HgAlSe (P-6m2)

The starting structure is a calculated one from the Alexandria database (agm005704454).

r2SCAN: meta-GGA DFT (VASP), gave the structure
HSE06: hybrid DFT (VASP), at the r2SCAN geometry
PBEsol: plane-wave DFT (VASP), relaxed for itself
MACE-MPA-0: machine-learned potential, relaxed for itself

Computing times, on virtual CPUs of a shared Intel Xeon server
Method | k-points | One run
r2SCAN (VASP) | 13×13×3 | not given
r2SCAN (GPAW) | 13×13×3 | 5.4 min on 8 CPUs
PBEsol (VASP) | 13×13×3 | not given
MVS (VASP) | 13×13×3 | not given
TPSS (VASP) | 13×13×3 | not given
PBE0-1/3 (VASP) | 7×7×2 | not given
HSE06 (VASP) | 7×7×2 | not given
MACE-MPA-0 | n/a | under 1 s on 1 CPU
One run is the wall time to compute the 6-atom cell from scratch, at fixed geometry with those k-points, plus any analysis of its bands, orbitals and charges, which differs between methods.

Spin-orbit coupling is left out of the properties listed below, though the crystal holds Hg.

The crystal is hexagonal (P-6m2). Its primitive cell in fractional coordinates:
a, b, c = 3.721, 3.721, 14.067 Å; α, β, γ = 90°, 90°, 120°
Al 0 0 0.1857
Al 0 0 0.8143
Se 0.3333 0.6667 0.2684
Se 0.3333 0.6667 0.7316
Hg 0 0 0
Hg 0 0 0.5

Property | Method and value
Band gap (eV) | r2SCAN gives 0.16, HSE06 gives 0.29, PBEsol gives 0.00
Formation energy (eV/atom) | r2SCAN gives −0.494, PBEsol gives −0.358, MACE-MPA-0 gives −0.446
Volume per atom (Å³) | r2SCAN gives 28.12, PBEsol gives 26.50, MACE-MPA-0 gives 30.69
Highest TO phonon at Γ (cm⁻¹) | r2SCAN gives 393, PBEsol gives 391, MACE-MPA-0 gives 366

In GPAW, r2SCAN gives a band gap of 0.06 eV. PBE0-1/3 typically makes a semiconductor's gap 1.1 eV too wide. The hybrid PBE0-1/3 in the program VASP disagrees on the band gap, giving 1.27 eV.

At 0 K, r2SCAN finds a vibration that is very soft or unstable.